Hexagonal LaAgSi from first principles

This crystal was modelled from GdAgGe (P-62m) by replacing Gd by La, then replacing Ge by Si.

We optimised the atoms and lattice with plane-wave PBEsol in Quantum ESPRESSO, keeping the symmetry. For comparison we relaxed it with the machine-learned potential PET-OMAD-S.

Computing times, on virtual CPUs of a shared server
Method | k-points | One run
PBEsol (Quantum ESPRESSO) | 5×5×7 | 2 min on 8 CPUs
PET-OMAD-S | n/a | under 1 s on 1 CPU
One run is the wall time to compute the 9-atom cell from scratch, at fixed geometry with those k-points, plus any analysis of its bands, orbitals and charges, which differs between methods.

The density of states is a broadened average over interpolated bands, and can be 20% or more from the value at the Fermi level itself.

The crystal is hexagonal (P-62m). Its primitive cell in extended XYZ format, in Å:
9
Lattice="7.2061 0 0 -3.6031 6.2407 0 0 0 4.3746" pbc="T T T"
Si 0 0 0
Si 0 4.16 2.187
Si 3.603 2.08 2.187
Ag 5.444 0 2.187
Ag 0.881 1.526 2.187
Ag -2.722 4.714 2.187
La -1.504 2.605 0
La 2.099 3.635 0
La 3.008 0 0

Formation energy (eV/atom): PBEsol gives −0.559, PET-OMAD-S gives −0.604
Volume per atom (Å³): PBEsol gives 21.86, PET-OMAD-S gives 21.61
Bulk modulus (GPa): PET-OMAD-S gives 79
Density of states within 0.4 eV of E_F (states/eV per atom): PBEsol gives 0.29

It has no band gap in PBEsol, and the states at the Fermi level are mainly La d and Si p.

At 0 K, PET-OMAD-S finds no imaginary vibration in a supercell of 18 atoms.